Relaxed structures: CrSBr

In CrSBr, every Cr atom was replaced by Co, Ni, Ga or Lu. Each began in the structure of CrSBr, and the atoms and the lattice relaxed within its symmetry.

CoSBr (Pmmn), relaxed in rev-vdW-DF2 (VASP):
{"group": "Pmmn", "origin": 2, "cell": {"a": 3.389, "b": 4.395, "c": 7.854}, "sites": [["Br", "2a", 0.25, 0.25, 0.3431], ["Co", "2b", 0.25, 0.75, 0.8748], ["S", "2a", 0.25, 0.25, 0.9412]]}

LuSBr (Pmmn), relaxed in rev-vdW-DF2 (VASP):
{"group": "Pmmn", "origin": 2, "cell": {"a": 3.931, "b": 5.27, "c": 8.01}, "sites": [["Br", "2a", 0.25, 0.25, 0.3761], ["Lu", "2b", 0.25, 0.75, 0.8649], ["S", "2a", 0.25, 0.25, 0.9073]]}

GaSBr (Pmmn), held on the lattice of CrSBr, relaxed in rev-vdW-DF2 (VASP):
{"group": "Pmmn", "origin": 2, "cell": {"a": 3.522, "b": 4.708, "c": 7.977}, "sites": [["Br", "2a", 0.25, 0.25, 0.3624], ["Ga", "2b", 0.25, 0.75, 0.8668], ["S", "2a", 0.25, 0.25, 0.9174]]}
